Relaxed structures: PbTiO3

In PbTiO3, one Ti atom in 8 was replaced by Cr, Cu or Ru. All runs used one cell of 40 atoms, in which the atoms and the lattice relaxed.

Cr substituting for Ti in PbTiO3 (P4mm), 1 in 8, spin-polarized, relaxed in r2SCAN:
{"group": "I4mm", "cell": {"a": 10.871, "c": 8.853}, "sites": [["Cr", "2a", 0, 0, 0.9788], ["O", "2a", 0, 0, 0.171], ["O", "2a", 0, 0, 0.691], ["O", "4b", 0, 0.5, 0.1848], ["O", "8c", 0.1242, 0.1242, 0.9384], ["O", "8c", 0.1243, 0.1243, 0.4388], ["O", "8c", 0.2494, 0.2494, 0.1852], ["O", "16e", 0.1249, 0.3747, 0.4376], ["Pb", "8d", 0, 0.2486, 0.2609], ["Pb", "8d", 0, 0.2502, 0.7623], ["Ti", "2a", 0, 0, 0.4936], ["Ti", "4b", 0, 0.5, 0.4879], ["Ti", "8c", 0.2491, 0.2491, 0.9882]]}

Cr substituting for Ti in PbTiO3 (P4mm), 1 in 8, spin-polarized, relaxed in PBEsol:
{"group": "I4mm", "cell": {"a": 10.931, "c": 8.361}, "sites": [["Cr", "2a", 0, 0, 0.2787], ["O", "2a", 0, 0, 0.0731], ["O", "2a", 0, 0, 0.5469], ["O", "4b", 0, 0.5, 0.0562], ["O", "8c", 0.1239, 0.1239, 0.3081], ["O", "8c", 0.1241, 0.1241, 0.8076], ["O", "8c", 0.2497, 0.2497, 0.0558], ["O", "16e", 0.1248, 0.3746, 0.8093], ["Pb", "8d", 0, 0.2472, 0.9991], ["Pb", "8d", 0, 0.2516, 0.4982], ["Ti", "2a", 0, 0, 0.7586], ["Ti", "4b", 0, 0.5, 0.2679], ["Ti", "8c", 0.2485, 0.2485, 0.2676]]}

Cr substituting for Ti in PbTiO3 (P4mm), 1 in 8, spin-polarized, relaxed in r2SCAN+rVV10:
{"group": "I4mm", "cell": {"a": 10.959, "c": 8.326}, "sites": [["Cr", "2a", 0, 0, 0.4719], ["O", "2a", 0, 0, 0.2026], ["O", "2a", 0, 0, 0.6799], ["O", "4b", 0, 0.5, 0.1943], ["O", "8c", 0.1241, 0.1241, 0.9421], ["O", "8c", 0.1243, 0.1243, 0.442], ["O", "8c", 0.2497, 0.2497, 0.6948], ["O", "16e", 0.1248, 0.3747, 0.9409], ["Pb", "8d", 0, 0.2473, 0.75], ["Pb", "8d", 0, 0.2512, 0.2518], ["Ti", "2a", 0, 0, 0.9898], ["Ti", "4b", 0, 0.5, 0.4818], ["Ti", "8c", 0.2488, 0.2488, 0.4821]]}

Cu substituting for Ti in PbTiO3 (P4mm), 1 in 8, spin-polarized, relaxed in r2SCAN:
{"group": "I4mm", "cell": {"a": 10.811, "c": 9.028}, "sites": [["Cu", "2a", 0, 0, 0.73], ["O", "2a", 0, 0, 0.432], ["O", "2a", 0, 0, 0.9406], ["O", "4b", 0, 0.5, 0.4312], ["O", "8c", 0.1249, 0.1249, 0.1871], ["O", "8c", 0.1261, 0.1261, 0.6865], ["O", "8c", 0.2482, 0.2482, 0.9335], ["O", "16e", 0.1247, 0.3744, 0.186], ["Pb", "8d", 0, 0.2445, 0.012], ["Pb", "8d", 0, 0.248, 0.5177], ["Ti", "2a", 0, 0, 0.2396], ["Ti", "4b", 0, 0.5, 0.2383], ["Ti", "8c", 0.249, 0.249, 0.7398]]}

Cu substituting for Ti in PbTiO3 (P4mm), 1 in 8, spin-polarized, relaxed in PBEsol:
{"group": "I4mm", "cell": {"a": 10.804, "c": 8.817}, "sites": [["Cu", "2a", 0, 0, 0.2714], ["O", "2a", 0, 0, 0.0553], ["O", "2a", 0, 0, 0.5647], ["O", "4b", 0, 0.5, 0.0648], ["O", "8c", 0.125, 0.125, 0.8114], ["O", "8c", 0.1262, 0.1262, 0.313], ["O", "8c", 0.2483, 0.2483, 0.0624], ["O", "16e", 0.1246, 0.3744, 0.8131], ["Pb", "8d", 0, 0.2443, 0.9921], ["Pb", "8d", 0, 0.248, 0.4865], ["Ti", "2a", 0, 0, 0.7626], ["Ti", "4b", 0, 0.5, 0.2635], ["Ti", "8c", 0.249, 0.249, 0.262]]}

Cu substituting for Ti in PbTiO3 (P4mm), 1 in 8, spin-polarized, relaxed in r2SCAN+rVV10:
{"group": "I4mm", "cell": {"a": 10.888, "c": 8.531}, "sites": [["Cu", "2a", 0, 0, 0.2795], ["O", "2a", 0, 0, 0.0559], ["O", "2a", 0, 0, 0.5565], ["O", "4b", 0, 0.5, 0.06], ["O", "8c", 0.1246, 0.1246, 0.809], ["O", "8c", 0.1263, 0.1263, 0.3115], ["O", "8c", 0.2482, 0.2482, 0.0577], ["O", "16e", 0.1246, 0.3744, 0.8114], ["Pb", "8d", 0, 0.2434, 0.9969], ["Pb", "8d", 0, 0.249, 0.4915], ["Ti", "2a", 0, 0, 0.7622], ["Ti", "4b", 0, 0.5, 0.2663], ["Ti", "8c", 0.2488, 0.2488, 0.265]]}

Ru substituting for Ti in PbTiO3 (P4mm), 1 in 8, spin-polarized, relaxed in r2SCAN:
{"group": "I4mm", "cell": {"a": 11.018, "c": 8.507}, "sites": [["O", "2a", 0, 0, 0.0758], ["O", "2a", 0, 0, 0.5442], ["O", "4b", 0, 0.5, 0.0593], ["O", "8c", 0.1229, 0.1229, 0.8068], ["O", "8c", 0.1286, 0.1286, 0.3124], ["O", "8c", 0.2484, 0.2484, 0.0594], ["O", "16e", 0.1234, 0.3743, 0.8106], ["Pb", "8d", 0, 0.2456, 0.9931], ["Pb", "8d", 0, 0.2573, 0.4941], ["Ru", "2a", 0, 0, 0.29], ["Ti", "2a", 0, 0, 0.7533], ["Ti", "4b", 0, 0.5, 0.2662], ["Ti", "8c", 0.249, 0.249, 0.2658]]}

Ru substituting for Ti in PbTiO3 (P4mm), 1 in 8, spin-polarized, relaxed in PBEsol:
{"group": "I4mm", "cell": {"a": 11.033, "c": 8.18}, "sites": [["O", "2a", 0, 0, 0.2081], ["O", "2a", 0, 0, 0.6862], ["O", "4b", 0, 0.5, 0.1971], ["O", "8c", 0.1235, 0.1235, 0.9449], ["O", "8c", 0.1273, 0.1273, 0.4445], ["O", "8c", 0.2499, 0.2499, 0.1975], ["O", "16e", 0.1235, 0.3743, 0.942], ["Pb", "8d", 0, 0.2457, 0.749], ["Pb", "8d", 0, 0.2574, 0.2464], ["Ru", "2a", 0, 0, 0.4601], ["Ti", "2a", 0, 0, 0.988], ["Ti", "4b", 0, 0.5, 0.4785], ["Ti", "8c", 0.2483, 0.2483, 0.4791]]}

Ru substituting for Ti in PbTiO3 (P4mm), 1 in 8, spin-polarized, relaxed in r2SCAN+rVV10:
{"group": "I4mm", "cell": {"a": 11.049, "c": 8.202}, "sites": [["O", "2a", 0, 0, 0.0632], ["O", "2a", 0, 0, 0.5433], ["O", "4b", 0, 0.5, 0.0534], ["O", "8c", 0.1235, 0.1235, 0.806], ["O", "8c", 0.1279, 0.1279, 0.3071], ["O", "8c", 0.2497, 0.2497, 0.0532], ["O", "16e", 0.1236, 0.3743, 0.8081], ["Pb", "8d", 0, 0.2464, 0.0009], ["Pb", "8d", 0, 0.2564, 0.5016], ["Ru", "2a", 0, 0, 0.2877], ["Ti", "2a", 0, 0, 0.7622], ["Ti", "4b", 0, 0.5, 0.2706], ["Ti", "8c", 0.2489, 0.2489, 0.2701]]}
